Relaxed structures: ZnCo2S4

One point defect at a time was put into ZnCo2S4: S vacancy; Co interstitial; F interstitial. The perfect cell has 28 atoms. Its lattice was held, and the atoms relaxed.

ZnCo2S4 (Fd-3m), relaxed in PBEsol (VASP):
{"group": "Fd-3m", "origin": 2, "cell": {"a": 9.485}, "sites": [["Co", "16c", 0, 0, 0], ["S", "32e", 0.0159, 0.0159, 0.2341], ["Zn", "8b", 0.125, 0.125, 0.625]]}

A neutral S vacancy in ZnCo2S4 (Fd-3m), 28-atom cell, relaxed in PBEsol (VASP):
27
Lattice="0 -4.7425 -4.7425 0 -4.7425 4.7425 -9.4849 0 0" pbc="T T T"
Zn -9.412 -4.628 -4.628
S -5.765 -3.721 -3.721
Co -3.554 -3.556 -3.556
S -1.35 -3.361 -3.361
Zn -7.108 -2.386 -2.386
S -6.083 -6.086 -1.343
S -3.384 -3.385 -1.335
Co -8.334 -5.921 -1.178
Co -1.219 -3.588 -1.189
Co -3.556 -1.213 -1.213
S -1.047 -5.778 -1.035
S -8.481 -3.684 -1.036
S -5.768 -1.047 -1.047
Zn -4.727 -4.75 -0.008
S -1.052 -3.7 1.043
S -3.679 -1.043 1.008
S -8.481 -5.778 1.058
Co -1.219 -5.932 1.154
Co -8.306 -3.561 1.182
Co -5.915 -1.198 1.163
S -6.077 -3.42 1.322
S -8.155 -1.347 1.332
S -3.384 -6.077 1.357
Zn -2.39 -2.371 2.372
S -8.155 -3.41 3.396
Co -5.915 -3.579 3.544
S -3.679 -3.735 3.7

A neutral Co interstitial in ZnCo2S4 (Fd-3m), 28-atom cell, spin-polarized, relaxed in PBEsol (VASP):
29
Lattice="0 -4.7425 -4.7425 0 -4.7425 4.7425 -9.4849 0 0" pbc="T T T"
Co -5.985 -5.853 -3.579
S -6.163 -6.107 -1.404
S -3.417 -3.744 -1.397
Co -8.337 -5.936 -1.224
Co -1.228 -3.57 -1.217
S -3.74 -8.301 -1.072
S -1.048 -5.787 -1.058
S -8.478 -3.704 -1.074
Co -4.711 -2.707 -0.108
Zn -4.763 -5.08 -0.024
S -5.801 -8.395 0.99
S -8.482 -5.782 0.993
S -1.063 -3.712 0.995
S -3.736 -1.075 0.981
Co -8.323 -3.559 1.135
Co -3.584 -8.286 1.153
Co -1.213 -5.933 1.161
S -1.36 -8.159 1.301
S -6.106 -3.481 1.29
S -8.198 -1.341 1.291
S -3.401 -6.111 1.385
Zn -7.163 -7.123 2.319
Zn -2.35 -2.348 2.324
S -1.384 -6.088 3.388
S -8.184 -3.424 3.361
Co -3.566 -5.722 3.507
Co -5.943 -3.539 3.502
S -5.802 -5.801 3.657
Zn -0.037 -4.754 4.694

A neutral F interstitial in ZnCo2S4 (Fd-3m), 28-atom cell, spin-polarized, relaxed in PBEsol (VASP):
29
Lattice="0 -4.7425 -4.7425 0 -4.7425 4.7425 -9.4849 0 0" pbc="T T T"
S -8.13 -5.989 -3.446
Zn -2.234 -7.051 -2.253
F -3.546 -4.788 -2.272
S -6.09 -6.045 -1.43
S -8.162 -8.058 -1.348
Co -5.939 -8.241 -1.235
Co -8.289 -5.836 -1.223
S -3.702 -8.339 -1.059
S -8.448 -3.614 -1.07
Co -1.193 -3.39 -1.086
S -1.002 -5.629 -1.014
S -3.409 -3.116 -0.674
Zn -0.015 -9.34 0.041
Zn -4.858 -4.806 -0.008
S -3.683 -1.643 0.8
S -5.723 -8.455 0.976
S -8.416 -5.711 0.998
Co -3.546 -8.153 1.093
S -0.961 -3.625 1.09
Co -5.9 -1.23 1.073
Co -1.153 -5.824 1.181
Co -8.289 -3.49 1.174
S -3.39 -6.001 1.279
S -6.131 -3.407 1.309
S -1.37 -8.035 1.395
Zn -7.077 -7.1 2.281
S -1.311 -5.917 3.392
Co -3.546 -5.745 3.428
S -5.782 -5.709 3.601
